Relaxed structures: WSSe

Biaxial strain was applied to WSSe in the (0001) plane. Positive strain is tensile. The atoms and the rest of the lattice relaxed, so that the only stress is the imposed one.

WSSe (P-6m2), +1.5% biaxial strain in the (0001) plane, relaxed in PBE+D3(BJ) (GPAW):
{"group": "P-6m2", "cell": {"a": 3.261, "c": 24.792}, "sites": [["S", "2g", 0, 0, 0.0621], ["S", "2h", "1/3", "2/3", 0.1796], ["Se", "2g", 0, 0, 0.4318], ["Se", "2h", "1/3", "2/3", 0.3097], ["W", "1c", "1/3", "2/3", 0], ["W", "1d", "1/3", "2/3", 0.5], ["W", "2g", 0, 0, 0.2411]]}

WSSe (P-6m2), +3% biaxial strain in the (0001) plane, relaxed in PBE+D3(BJ) (GPAW):
{"group": "P-6m2", "cell": {"a": 3.309, "c": 24.666}, "sites": [["S", "2g", 0, 0, 0.0617], ["S", "2h", "1/3", "2/3", 0.1801], ["Se", "2g", 0, 0, 0.4322], ["Se", "2h", "1/3", "2/3", 0.3095], ["W", "1c", "1/3", "2/3", 0], ["W", "1d", "1/3", "2/3", 0.5], ["W", "2g", 0, 0, 0.2412]]}

WSSe (P-6m2), +4.5% biaxial strain in the (0001) plane, relaxed in PBE+D3(BJ) (GPAW):
{"group": "P-6m2", "cell": {"a": 3.357, "c": 24.544}, "sites": [["S", "2g", 0, 0, 0.0615], ["S", "2h", "1/3", "2/3", 0.1805], ["Se", "2g", 0, 0, 0.4325], ["Se", "2h", "1/3", "2/3", 0.3093], ["W", "1c", "1/3", "2/3", 0], ["W", "1d", "1/3", "2/3", 0.5], ["W", "2g", 0, 0, 0.2413]]}

WSSe (P-6m2), +4.5% biaxial strain in the (0001) plane, other dimensions held, relaxed in PBE+D3(BJ) (GPAW):
{"group": "P-6m2", "cell": {"a": 3.357, "c": 24.918}, "sites": [["S", "2g", 0, 0, 0.0606], ["S", "2h", "1/3", "2/3", 0.1815], ["Se", "2g", 0, 0, 0.4335], ["Se", "2h", "1/3", "2/3", 0.3085], ["W", "1c", "1/3", "2/3", 0], ["W", "1d", "1/3", "2/3", 0.5], ["W", "2g", 0, 0, 0.2415]]}
